Relaxed structures: Cs2AgYBr6

The Ag and Y atoms of Cs2AgYBr6 were arranged in different patterns on the sites that they share. All patterns used one cell of 20 atoms with 4 of these sites, and the atoms and the lattice relaxed.

Cs2AgYBr6 (I4/mmm), relaxed in PBEsol (VASP):
{"group": "I4/mmm", "cell": {"a": 7.845, "c": 11.088}, "sites": [["Ag", "2b", 0, 0, 0.5], ["Br", "4e", 0, 0, 0.2487], ["Br", "8h", 0.2486, 0.2486, 0], ["Cs", "4d", 0, 0.5, 0.25], ["Y", "2a", 0, 0, 0]]}

Cs2AgYBr6 (P4/mmm), P4/mmm order with 67% unlike pairs, relaxed in PBEsol (VASP):
{"group": "P4/mmm", "cell": {"a": 7.899, "c": 5.516}, "sites": [["Ag", "1a", 0, 0, 0], ["Br", "1b", 0, 0, 0.5], ["Br", "1d", 0.5, 0.5, 0.5], ["Br", "4j", 0.2557, 0.2557, 0], ["Cs", "2e", 0, 0.5, 0.5], ["Y", "1c", 0.5, 0.5, 0]]}

Cs2AgYBr6 (P4/mmm), P4/mmm order with 33% unlike pairs, relaxed in PBEsol (VASP):
{"group": "P4/mmm", "cell": {"a": 5.534, "c": 11.551}, "sites": [["Ag", "1b", 0, 0, 0.5], ["Br", "2e", 0, 0.5, 0.5], ["Br", "2f", 0, 0.5, 0], ["Br", "2g", 0, 0, 0.2345], ["Cs", "2h", 0.5, 0.5, 0.3008], ["Y", "1a", 0, 0, 0]]}
